Relaxed structures: Ca3HfZr2N6

In Ca3HfZr2N6, one N atom in 18 (next to 3 Ca, 2 Hf and 1 Zr) was replaced by S, Ge or As. All runs used one cell of 36 atoms, in which the atoms and the lattice relaxed.

Ca3HfZr2N6 (C2/m), relaxed in r2SCAN:
{"group": "C2/m", "cell": {"a": 14.69, "b": 3.3, "c": 6.767, "beta": 105.31}, "sites": [["Ca", "2a", 0, 0, 0], ["Ca", "4i", 0.1665, 0.5, 0.3336], ["Hf", "2c", 0, 0, 0.5], ["N", "4i", 0.0073, 0.5, 0.7282], ["N", "4i", 0.1578, 0, 0.6016], ["N", "4i", 0.1744, 0, 0.0638], ["Zr", "4i", 0.1663, 0.5, 0.8328]]}

Ca3HfZr2N6 (C2/m), relaxed in PBEsol:
{"group": "C2/m", "cell": {"a": 14.588, "b": 3.277, "c": 6.72, "beta": 105.3}, "sites": [["Ca", "2a", 0, 0, 0], ["Ca", "4i", 0.1665, 0.5, 0.3336], ["Hf", "2c", 0, 0, 0.5], ["N", "4i", 0.0072, 0.5, 0.7289], ["N", "4i", 0.1581, 0, 0.6013], ["N", "4i", 0.1743, 0, 0.0642], ["Zr", "4i", 0.1664, 0.5, 0.8329]]}

Ca3HfZr2N6 (C2/m), relaxed in r2SCAN+D3(BJ)-ATM:
{"group": "C2/m", "cell": {"a": 14.651, "b": 3.291, "c": 6.748, "beta": 105.29}, "sites": [["Ca", "2a", 0, 0, 0], ["Ca", "4i", 0.1665, 0.5, 0.3336], ["Hf", "2c", 0, 0, 0.5], ["N", "4i", 0.0072, 0.5, 0.7284], ["N", "4i", 0.1579, 0, 0.6014], ["N", "4i", 0.1743, 0, 0.064], ["Zr", "4i", 0.1663, 0.5, 0.8328]]}

S substituting for N (next to 3 Ca, 2 Hf and 1 Zr) in Ca3HfZr2N6 (C2/m), 1 in 18, relaxed in r2SCAN:
36
Lattice="-1.8069 3.3292 6.5849 -5.6032 1.664 -6.5809 -7.4087 -4.9912 0.0028" pbc="T T T"
Ca -5.615 1.661 -6.553
Zr -8.381 -0.019 -5.492
N -6.202 0.017 -4.764
Ca -11.172 -1.639 -4.37
N -8.661 -1.66 -3.957
Hf -6.513 1.662 -3.324
Hf -6.537 -1.52 -3.196
N -11.774 -0.015 -2.593
N -4.348 1.668 -2.602
Ca -9.277 -3.337 -2.217
Ca -9.29 0.002 -2.16
N -6.826 0.01 -1.791
N -6.826 3.335 -1.786
Zr -12.011 -1.702 -1.107
Zr -4.606 0.013 -1.062
N -9.907 -1.666 -0.418
N -2.469 -0.007 -0.418
N -9.909 1.665 -0.42
Ca -7.38 -1.79 -0.09
Ca -7.376 1.772 -0.114
N -4.925 -1.663 0.428
N -12.379 0.002 0.449
N -4.925 1.668 0.421
Zr -10.363 0.012 1.064
Zr -2.755 1.685 1.11
S -7.862 0.002 1.661
N -8.013 -3.351 1.811
Ca -5.368 -0.001 2.229
Ca -5.569 3.309 2.215
N -10.47 -1.665 2.629
N -3.034 0.006 2.638
Hf -8.342 -1.776 3.417
N -6.169 1.679 3.99
Ca -3.701 1.675 4.395
N -8.617 -0.018 4.779
Zr -6.457 0.019 5.445

S substituting for N (next to 3 Ca, 2 Hf and 1 Zr) in Ca3HfZr2N6 (C2/m), 1 in 18, relaxed in PBEsol:
36
Lattice="-1.7929 3.3042 6.536 -5.5615 1.6513 -6.5323 -7.3537 -4.9544 0.0026" pbc="T T T"
Ca -5.574 1.648 -6.507
Zr -8.316 -0.017 -5.448
N -6.154 0.015 -4.737
Ca -11.087 -1.63 -4.339
N -8.602 -1.649 -3.925
Hf -6.46 1.649 -3.293
Hf -6.488 -1.519 -3.172
N -11.681 -0.015 -2.579
N -4.311 1.654 -2.587
Ca -9.211 -3.312 -2.199
Ca -9.22 0.002 -2.145
N -6.777 0.014 -1.77
N -6.775 3.306 -1.768
Zr -11.926 -1.685 -1.096
Zr -4.576 0.012 -1.056
N -9.828 -1.652 -0.416
N -2.448 -0.005 -0.417
N -9.831 1.651 -0.419
Ca -7.327 -1.775 -0.088
Ca -7.322 1.759 -0.108
N -4.893 -1.652 0.426
N -12.293 0.002 0.44
N -4.892 1.656 0.422
Zr -10.278 0.008 1.058
Zr -2.736 1.667 1.1
S -7.801 0.002 1.644
N -7.949 -3.323 1.79
Ca -5.331 -0.002 2.214
Ca -5.527 3.285 2.197
N -10.396 -1.651 2.611
N -3.016 0.006 2.618
Hf -8.28 -1.76 3.384
N -6.117 1.666 3.957
Ca -3.673 1.661 4.363
N -8.557 -0.015 4.743
Zr -6.407 0.016 5.411

S substituting for N (next to 3 Ca, 2 Hf and 1 Zr) in Ca3HfZr2N6 (C2/m), 1 in 18, relaxed in r2SCAN+D3(BJ)-ATM:
36
Lattice="-1.7998 3.32 6.566 -5.5882 1.6593 -6.5637 -7.3871 -4.978 0.0011" pbc="T T T"
Ca -5.599 1.656 -6.537
Zr -8.354 -0.022 -5.475
N -6.185 0.017 -4.756
Ca -11.139 -1.636 -4.36
N -8.64 -1.655 -3.946
Hf -6.491 1.657 -3.314
Hf -6.517 -1.521 -3.186
N -11.738 -0.015 -2.592
N -4.335 1.664 -2.599
Ca -9.251 -3.328 -2.212
Ca -9.262 0.002 -2.156
N -6.809 0.011 -1.786
N -6.808 3.325 -1.782
Zr -11.976 -1.697 -1.105
Zr -4.594 0.012 -1.058
N -9.876 -1.66 -0.421
N -2.46 -0.004 -0.42
N -9.879 1.662 -0.424
Ca -7.36 -1.787 -0.091
Ca -7.355 1.769 -0.114
N -4.915 -1.659 0.425
N -12.345 0.002 0.443
N -4.914 1.664 0.42
Zr -10.33 0.006 1.062
Zr -2.745 1.676 1.107
S -7.837 0.002 1.651
N -7.987 -3.341 1.8
Ca -5.352 -0.002 2.225
Ca -5.552 3.299 2.207
N -10.442 -1.658 2.619
N -3.026 0.007 2.63
Hf -8.315 -1.769 3.405
N -6.149 1.674 3.975
Ca -3.688 1.671 4.382
N -8.594 -0.017 4.761
Zr -6.433 0.019 5.433

Ge substituting for N (next to 3 Ca, 2 Hf and 1 Zr) in Ca3HfZr2N6 (C2/m), 1 in 18, relaxed in r2SCAN:
36
Lattice="-1.8178 3.3356 6.5951 -5.6321 1.6778 -6.5951 -7.4528 -5.0177 0.0115" pbc="T T T"
Ca -5.65 1.673 -6.561
Zr -8.428 -0.01 -5.504
N -6.254 0.043 -4.784
Ca -11.257 -1.613 -4.37
N -8.732 -1.665 -3.967
Hf -6.548 1.696 -3.34
Hf -6.55 -1.526 -3.221
N -4.389 1.675 -2.609
N -11.817 -0.026 -2.55
Ca -9.359 -3.357 -2.208
Ca -9.312 -0.01 -2.1
N -6.847 -0.012 -1.792
N -6.868 3.343 -1.813
Zr -12.063 -1.701 -1.091
Zr -4.666 0.006 -1.053
N -9.977 -1.726 -0.435
N -2.491 -0.004 -0.411
N -9.994 1.715 -0.448
Ca -7.418 -1.866 -0.115
Ca -7.418 1.832 -0.138
N -4.922 -1.683 0.425
N -12.465 0 0.433
N -4.913 1.69 0.42
Zr -10.426 0.009 1.15
Zr -2.778 1.691 1.094
Ge -7.871 -0.018 1.605
N -8.068 -3.416 1.806
Ca -5.624 3.305 2.215
Ca -5.351 -0.01 2.273
N -10.561 -1.68 2.641
N -3.039 0.001 2.65
Hf -8.393 -1.764 3.435
N -6.207 1.7 4.021
Ca -3.733 1.692 4.405
N -8.674 -0.04 4.767
Zr -6.456 -0.006 5.481

Ge substituting for N (next to 3 Ca, 2 Hf and 1 Zr) in Ca3HfZr2N6 (C2/m), 1 in 18, relaxed in PBEsol:
36
Lattice="-1.8032 3.3114 6.5468 -5.5871 1.6641 -6.5461 -7.3929 -4.9794 0.0105" pbc="T T T"
Ca -5.608 1.662 -6.511
Zr -8.358 -0.007 -5.459
N -6.199 0.039 -4.758
Ca -11.165 -1.603 -4.339
N -8.66 -1.655 -3.935
Hf -6.49 1.676 -3.307
Hf -6.507 -1.521 -3.19
N -4.349 1.66 -2.593
N -11.719 -0.023 -2.54
Ca -9.286 -3.332 -2.192
Ca -9.242 -0.009 -2.086
N -6.797 -0.006 -1.772
N -6.813 3.317 -1.793
Zr -11.975 -1.686 -1.082
Zr -4.631 0.006 -1.042
N -9.888 -1.706 -0.431
N -2.468 -0.005 -0.41
N -9.904 1.693 -0.44
Ca -7.362 -1.856 -0.117
Ca -7.361 1.825 -0.138
N -4.891 -1.671 0.424
N -12.369 -0.002 0.43
N -4.882 1.678 0.422
Zr -10.346 0.01 1.126
Zr -2.756 1.679 1.089
Ge -7.796 -0.016 1.583
N -7.997 -3.379 1.786
Ca -5.579 3.278 2.201
Ca -5.302 -0.009 2.26
N -10.473 -1.667 2.624
N -3.018 -0.001 2.63
Hf -8.328 -1.757 3.404
N -6.15 1.683 3.988
Ca -3.704 1.679 4.376
N -8.608 -0.032 4.73
Zr -6.411 -0.002 5.439

Ge substituting for N (next to 3 Ca, 2 Hf and 1 Zr) in Ca3HfZr2N6 (C2/m), 1 in 18, relaxed in r2SCAN+D3(BJ)-ATM:
36
Lattice="-1.8107 3.3271 6.5761 -5.6168 1.6733 -6.5778 -7.4304 -5.0047 0.0095" pbc="T T T"
Ca -5.634 1.669 -6.545
Zr -8.403 -0.009 -5.489
N -6.235 0.042 -4.775
Ca -11.223 -1.61 -4.361
N -8.707 -1.66 -3.954
Hf -6.526 1.69 -3.33
Hf -6.534 -1.525 -3.213
N -4.375 1.67 -2.606
N -11.779 -0.025 -2.549
Ca -9.332 -3.349 -2.205
Ca -9.285 -0.009 -2.098
N -6.829 -0.011 -1.786
N -6.847 3.334 -1.807
Zr -12.03 -1.696 -1.092
Zr -4.655 0.006 -1.049
N -9.944 -1.719 -0.436
N -2.481 -0.005 -0.411
N -9.96 1.707 -0.448
Ca -7.398 -1.862 -0.117
Ca -7.398 1.829 -0.139
N -4.911 -1.679 0.424
N -12.431 -0.001 0.429
N -4.902 1.685 0.42
Zr -10.394 0.009 1.139
Zr -2.769 1.686 1.092
Ge -7.844 -0.017 1.596
N -8.042 -3.404 1.797
Ca -5.606 3.295 2.207
Ca -5.334 -0.01 2.268
N -10.529 -1.677 2.634
N -3.03 0 2.644
Hf -8.368 -1.76 3.42
N -6.184 1.694 4.007
Ca -3.72 1.687 4.392
N -8.649 -0.039 4.752
Zr -6.438 -0.005 5.463

As substituting for N (next to 3 Ca, 2 Hf and 1 Zr) in Ca3HfZr2N6 (C2/m), 1 in 18, relaxed in r2SCAN:
36
Lattice="-1.8226 3.3408 6.614 -5.6174 1.6721 -6.6016 -7.4399 -5.0129 0.0141" pbc="T T T"
Ca -5.633 1.666 -6.565
Zr -8.408 -0.014 -5.509
N -6.24 0.036 -4.787
Ca -11.23 -1.625 -4.369
N -8.708 -1.663 -3.959
Hf -6.538 1.683 -3.334
Hf -6.558 -1.537 -3.218
N -4.37 1.676 -2.604
N -11.8 -0.022 -2.549
Ca -9.338 -3.355 -2.207
Ca -9.307 -0.003 -2.117
N -6.825 0.015 -1.808
N -6.844 3.343 -1.802
Zr -12.055 -1.701 -1.089
Zr -4.658 0.008 -1.065
N -9.964 -1.707 -0.417
N -2.483 -0.004 -0.406
N -9.975 1.702 -0.423
Ca -7.413 -1.847 -0.104
Ca -7.405 1.813 -0.13
N -4.918 -1.683 0.428
N -4.914 1.685 0.426
N -12.439 -0.001 0.457
Zr -10.402 0.006 1.135
Zr -2.771 1.687 1.104
As -7.86 -0.006 1.628
N -8.059 -3.403 1.815
Ca -5.614 3.308 2.226
Ca -5.356 -0.005 2.268
N -10.538 -1.673 2.656
N -3.04 0.005 2.656
Hf -8.387 -1.751 3.45
N -6.196 1.702 4.046
Ca -3.728 1.694 4.421
N -8.663 -0.039 4.805
Zr -6.466 0.011 5.495

As substituting for N (next to 3 Ca, 2 Hf and 1 Zr) in Ca3HfZr2N6 (C2/m), 1 in 18, relaxed in PBEsol:
36
Lattice="-1.808 3.3158 6.5633 -5.5768 1.66 -6.5524 -7.3857 -4.9771 0.0135" pbc="T T T"
Ca -5.596 1.656 -6.516
Zr -8.343 -0.015 -5.462
N -6.19 0.038 -4.765
Ca -11.146 -1.616 -4.338
N -8.647 -1.653 -3.927
Hf -6.485 1.663 -3.302
Hf -6.515 -1.541 -3.184
N -4.334 1.661 -2.589
N -11.707 -0.02 -2.536
Ca -9.275 -3.331 -2.19
Ca -9.24 -0.003 -2.099
N -6.776 0.021 -1.79
N -6.792 3.319 -1.785
Zr -11.974 -1.684 -1.082
Zr -4.63 0.006 -1.054
N -9.884 -1.69 -0.413
N -2.462 0 -0.405
N -9.893 1.687 -0.422
Ca -7.364 -1.84 -0.101
Ca -7.355 1.809 -0.127
N -4.887 -1.673 0.428
N -12.353 0 0.447
N -4.881 1.675 0.429
Zr -10.322 0 1.121
Zr -2.755 1.667 1.092
As -7.791 -0.003 1.603
N -7.994 -3.368 1.795
Ca -5.575 3.28 2.209
Ca -5.315 -0.009 2.256
N -10.459 -1.658 2.637
N -3.019 0.004 2.636
Hf -8.329 -1.747 3.409
N -6.144 1.687 4.012
Ca -3.702 1.68 4.389
N -8.6 -0.028 4.758
Zr -6.419 0.008 5.457

As substituting for N (next to 3 Ca, 2 Hf and 1 Zr) in Ca3HfZr2N6 (C2/m), 1 in 18, relaxed in r2SCAN+D3(BJ)-ATM:
36
Lattice="-1.8156 3.3318 6.5952 -5.6035 1.6679 -6.5851 -7.4194 -5.0002 0.0123" pbc="T T T"
Ca -5.618 1.663 -6.551
Zr -8.384 -0.016 -5.493
N -6.222 0.038 -4.78
Ca -11.198 -1.622 -4.361
N -8.687 -1.659 -3.947
Hf -6.519 1.675 -3.326
Hf -6.543 -1.54 -3.207
N -4.357 1.671 -2.601
N -11.764 -0.022 -2.548
Ca -9.314 -3.347 -2.204
Ca -9.281 -0.003 -2.114
N -6.807 0.017 -1.803
N -6.826 3.337 -1.797
Zr -12.024 -1.695 -1.09
Zr -4.649 0.007 -1.062
N -9.934 -1.7 -0.417
N -2.474 -0.002 -0.406
N -9.943 1.698 -0.427
Ca -7.395 -1.844 -0.104
Ca -7.387 1.812 -0.131
N -4.907 -1.68 0.428
N -4.902 1.681 0.426
N -12.407 0 0.452
Zr -10.371 0.001 1.128
Zr -2.764 1.679 1.098
As -7.835 -0.004 1.619
N -8.034 -3.391 1.807
Ca -5.599 3.297 2.218
Ca -5.341 -0.007 2.265
N -10.51 -1.669 2.647
N -3.031 0.004 2.651
Hf -8.363 -1.749 3.432
N -6.175 1.697 4.032
Ca -3.716 1.689 4.407
N -8.64 -0.035 4.787
Zr -6.446 0.01 5.48
